Orthorhombic Ba3CaRu4O12 from first principles

Ba3CaRu4O12 was built from CaRuO3 (Pnma) by replacing 75% of the Ca by Ba in an ordered pattern.

We optimised the atoms and lattice with plane-wave PBEsol in VASP, keeping the symmetry. We then ran the hybrid HSE06 (VASP) on the result. For comparison we relaxed it with the machine-learned potential SevenNet-0.

Computing times, on virtual CPUs of a shared AMD EPYC server
Method | k-points | One run
PBEsol (VASP) | 5×4×6 | not given
r2SCAN (VASP) | 5×4×6 | not given
MS-PBEl (VASP) | 5×4×6 | not given
HSE06 (VASP) | 3×2×3 | not given
SevenNet-0 | n/a | under 1 s on 1 CPU
PBEsol+DMFT (w2dynamics) | 6×6×4 | 15 min on 8 CPUs
One run is the wall time to compute the 20-atom cell from scratch, at fixed geometry with those k-points, plus any analysis of its bands, orbitals and charges, which differs between methods. DMFT's k-points and times are for primitive cells, which can have fewer atoms, and one run covers its bands and all the iterations of its loop.

In a related crystal, the spin moment per atom still moved on a denser k-mesh. Bulk Ba3CaRu4O12 was computed with parallel spins. At its relaxed geometry under PBEsol, one antiparallel start ends about 30 meV per magnetic atom higher, and no other order was tried.

data_Ba3CaRu4O12
_symmetry_space_group_name_H-M 'Amm2'
_symmetry_Int_Tables_number 38
_cell_length_a 7.89
_cell_length_b 7.916
_cell_length_c 7.891
_cell_angle_alpha 90
_cell_angle_beta 90
_cell_angle_gamma 90
loop_
_atom_site_label
_atom_site_fract_x
_atom_site_fract_y
_atom_site_fract_z
O1 0 0.2715 0.2492
O2 0.5 0.2154 0.2331
O3 0.2523 0.2334 0.4997
O4 0.2352 0 0.2312
O5 0.2894 0 0.7823
Ba1 0 0 0.4922
Ba2 0.5 0 0.5026
Ca1 0.5 0 0.0165
Ba3 0 0 0.9978
Ru1 0.2534 0.2511 0.2502

Formation energy (eV/atom): PBEsol gives −1.880, SevenNet-0 gives −1.750
Spin moment per atom (μB): PBEsol gives 0.33, HSE06 gives 0.40
Volume per atom (Å³): PBEsol gives 12.32, SevenNet-0 gives 13.12
Bulk modulus (GPa): SevenNet-0 gives 144

It has no band gap in PBEsol, and the states at the Fermi level are mainly Ru d and O p. Dynamical mean-field theory (PBEsol+DMFT in w2dynamics; U = 4.8 eV and J = 0.62 eV on Ru d; a static U of 8 eV on O p) describes the paramagnet at 600 K. Such results depend on U and J, and some true Mott insulators stay metals. The paramagnet is a metal whose quasiparticles are damped, so its mass enhancement is rough. It has a mass enhancement of 2.2 and unscreened d moments of up to 1.1 μB.

At 0 K, SevenNet-0 finds no imaginary vibration in a supercell of 80 atoms. Its PBEsol energy of mixing from CaRuO3 and BaRuO3 in the Pnma structure is +28 meV/atom.